Relaxed structures: PdNi2Zn3

In PdNi2Zn3, a fraction x of the Zn atoms was replaced by Cd. Every composition used one cell of 12 atoms with 6 of these sites, and the atoms and the lattice relaxed.

PdNi2Zn3 (P4/mmm), relaxed in r2SCAN (our DFT code):
{"group": "P4/mmm", "cell": {"a": 2.791, "c": 9.528}, "sites": [["Ni", "2g", 0, 0, 0.3427], ["Pd", "1a", 0, 0, 0], ["Zn", "1d", 0.5, 0.5, 0.5], ["Zn", "2h", 0.5, 0.5, 0.1832]]}

PdNi2Zn3 (P4/mmm), relaxed in r2SCAN+rVV10 (our DFT code):
{"group": "P4/mmm", "cell": {"a": 2.782, "c": 9.471}, "sites": [["Ni", "2g", 0, 0, 0.3426], ["Pd", "1a", 0, 0, 0], ["Zn", "1d", 0.5, 0.5, 0.5], ["Zn", "2h", 0.5, 0.5, 0.1833]]}

PdNi2Zn3 (P4/mmm), relaxed in HSE06 (our DFT code):
{"group": "P4/mmm", "cell": {"a": 2.813, "c": 9.565}, "sites": [["Ni", "2g", 0, 0, 0.342], ["Pd", "1a", 0, 0, 0], ["Zn", "1d", 0.5, 0.5, 0.5], ["Zn", "2h", 0.5, 0.5, 0.1824]]}

PdNi2Zn3 (P4/mmm), relaxed in AM05 (SIESTA):
{"group": "P4/mmm", "cell": {"a": 2.787, "c": 9.275}, "sites": [["Ni", "2g", 0, 0, 0.3436], ["Pd", "1a", 0, 0, 0], ["Zn", "1d", 0.5, 0.5, 0.5], ["Zn", "2h", 0.5, 0.5, 0.1855]]}

Pd2Ni4Zn5Cd (I4/mmm), relaxed in PBEsol (our DFT code):
{"group": "I4/mmm", "cell": {"a": 3.941, "c": 19.679}, "sites": [["Cd", "2b", 0, 0, 0.5], ["Ni", "8g", 0, 0.5, 0.0865], ["Pd", "4d", 0, 0.5, 0.25], ["Zn", "2a", 0, 0, 0], ["Zn", "4e", 0, 0, 0.162], ["Zn", "4e", 0, 0, 0.3377]]}

Pd2Ni4Zn5Cd (I4/mmm), relaxed in r2SCAN+rVV10 (our DFT code):
{"group": "I4/mmm", "cell": {"a": 3.974, "c": 19.358}, "sites": [["Cd", "2b", 0, 0, 0.5], ["Ni", "8g", 0, 0.5, 0.0869], ["Pd", "4d", 0, 0.5, 0.25], ["Zn", "2a", 0, 0, 0], ["Zn", "4e", 0, 0, 0.1616], ["Zn", "4e", 0, 0, 0.338]]}

Pd2Ni4Zn5Cd (I4/mmm), relaxed in HSE06 (our DFT code):
{"group": "I4/mmm", "cell": {"a": 4.024, "c": 19.469}, "sites": [["Cd", "2b", 0, 0, 0.5], ["Ni", "8g", 0, 0.5, 0.0869], ["Pd", "4d", 0, 0.5, 0.25], ["Zn", "2a", 0, 0, 0], ["Zn", "4e", 0, 0, 0.1618], ["Zn", "4e", 0, 0, 0.3378]]}

PdNi2ZnCd2 (I4mm), relaxed in PBEsol (our DFT code):
{"group": "I4mm", "cell": {"a": 4.078, "c": 20.448}, "sites": [["Cd", "2a", 0, 0, 0.0902], ["Cd", "2a", 0, 0, 0.4072], ["Cd", "2a", 0, 0, 0.5898], ["Cd", "2a", 0, 0, 0.7526], ["Ni", "4b", 0, 0.5, 0.1761], ["Ni", "4b", 0, 0.5, 0.3293], ["Pd", "4b", 0, 0.5, 0.4947], ["Zn", "2a", 0, 0, 0.252], ["Zn", "2a", 0, 0, 0.9078]]}

PdNi2ZnCd2 (I4mm), relaxed in r2SCAN+rVV10 (our DFT code):
{"group": "I4mm", "cell": {"a": 4.101, "c": 20.297}, "sites": [["Cd", "2a", 0, 0, 0.0905], ["Cd", "2a", 0, 0, 0.4068], ["Cd", "2a", 0, 0, 0.5901], ["Cd", "2a", 0, 0, 0.7527], ["Ni", "4b", 0, 0.5, 0.1766], ["Ni", "4b", 0, 0.5, 0.3292], ["Pd", "4b", 0, 0.5, 0.4945], ["Zn", "2a", 0, 0, 0.252], ["Zn", "2a", 0, 0, 0.9073]]}

PdNi2ZnCd2 (I4mm), relaxed in HSE06 (our DFT code):
{"group": "I4mm", "cell": {"a": 4.147, "c": 20.43}, "sites": [["Cd", "2a", 0, 0, 0.0903], ["Cd", "2a", 0, 0, 0.4072], ["Cd", "2a", 0, 0, 0.5899], ["Cd", "2a", 0, 0, 0.7525], ["Ni", "4b", 0, 0.5, 0.1762], ["Ni", "4b", 0, 0.5, 0.3294], ["Pd", "4b", 0, 0.5, 0.4946], ["Zn", "2a", 0, 0, 0.2518], ["Zn", "2a", 0, 0, 0.908]]}

PdNi2ZnCd2 (I4mm), relaxed in AM05 (SIESTA):
{"group": "I4mm", "cell": {"a": 4.148, "c": 19.476}, "sites": [["Cd", "2a", 0, 0, 0.0917], ["Cd", "2a", 0, 0, 0.4058], ["Cd", "2a", 0, 0, 0.5906], ["Cd", "2a", 0, 0, 0.7529], ["Ni", "4b", 0, 0.5, 0.1772], ["Ni", "4b", 0, 0.5, 0.3287], ["Pd", "4b", 0, 0.5, 0.4945], ["Zn", "2a", 0, 0, 0.2516], ["Zn", "2a", 0, 0, 0.9066]]}

Pd2Ni4ZnCd5 (I4/mmm), relaxed in PBEsol (our DFT code):
{"group": "I4/mmm", "cell": {"a": 4.13, "c": 20.571}, "sites": [["Cd", "2b", 0, 0, 0.5], ["Cd", "4e", 0, 0, 0.1575], ["Cd", "4e", 0, 0, 0.342], ["Ni", "8g", 0, 0.5, 0.0739], ["Pd", "4d", 0, 0.5, 0.25], ["Zn", "2a", 0, 0, 0]]}

Pd2Ni4ZnCd5 (I4/mmm), relaxed in r2SCAN+rVV10 (our DFT code):
{"group": "I4/mmm", "cell": {"a": 4.153, "c": 20.447}, "sites": [["Cd", "2b", 0, 0, 0.5], ["Cd", "4e", 0, 0, 0.1571], ["Cd", "4e", 0, 0, 0.3422], ["Ni", "8g", 0, 0.5, 0.0735], ["Pd", "4d", 0, 0.5, 0.25], ["Zn", "2a", 0, 0, 0]]}

Pd2Ni4ZnCd5 (I4/mmm), relaxed in HSE06 (our DFT code):
{"group": "I4/mmm", "cell": {"a": 4.189, "c": 20.668}, "sites": [["Cd", "2b", 0, 0, 0.5], ["Cd", "4e", 0, 0, 0.1576], ["Cd", "4e", 0, 0, 0.3419], ["Ni", "8g", 0, 0.5, 0.074], ["Pd", "4d", 0, 0.5, 0.25], ["Zn", "2a", 0, 0, 0]]}

PdNi2Cd3 (P4/mmm), relaxed in r2SCAN (our DFT code):
{"group": "P4/mmm", "cell": {"a": 2.975, "c": 10.443}, "sites": [["Cd", "1d", 0.5, 0.5, 0.5], ["Cd", "2h", 0.5, 0.5, 0.1799], ["Ni", "2g", 0, 0, 0.341], ["Pd", "1a", 0, 0, 0]]}

PdNi2Cd3 (P4/mmm), relaxed in PBEsol (our DFT code):
{"group": "P4/mmm", "cell": {"a": 2.948, "c": 10.414}, "sites": [["Cd", "1d", 0.5, 0.5, 0.5], ["Cd", "2h", 0.5, 0.5, 0.1796], ["Ni", "2g", 0, 0, 0.3408], ["Pd", "1a", 0, 0, 0]]}

PdNi2Cd3 (P4/mmm), relaxed in r2SCAN+rVV10 (our DFT code):
{"group": "P4/mmm", "cell": {"a": 2.962, "c": 10.374}, "sites": [["Cd", "1d", 0.5, 0.5, 0.5], ["Cd", "2h", 0.5, 0.5, 0.18], ["Ni", "2g", 0, 0, 0.341], ["Pd", "1a", 0, 0, 0]]}

PdNi2Cd3 (P4/mmm), relaxed in HSE06 (our DFT code):
{"group": "P4/mmm", "cell": {"a": 2.992, "c": 10.452}, "sites": [["Cd", "1d", 0.5, 0.5, 0.5], ["Cd", "2h", 0.5, 0.5, 0.1796], ["Ni", "2g", 0, 0, 0.3406], ["Pd", "1a", 0, 0, 0]]}

PdNi2Cd3 (P4/mmm), relaxed in AM05 (SIESTA) (doubtful: it relaxed to a cell whose proportions differ from the given one's by over 8%):
{"group": "P4/mmm", "cell": {"a": 3.028, "c": 9.716}, "sites": [["Cd", "1d", 0.5, 0.5, 0.5], ["Cd", "2h", 0.5, 0.5, 0.1813], ["Ni", "2g", 0, 0, 0.3427], ["Pd", "1a", 0, 0, 0]]}
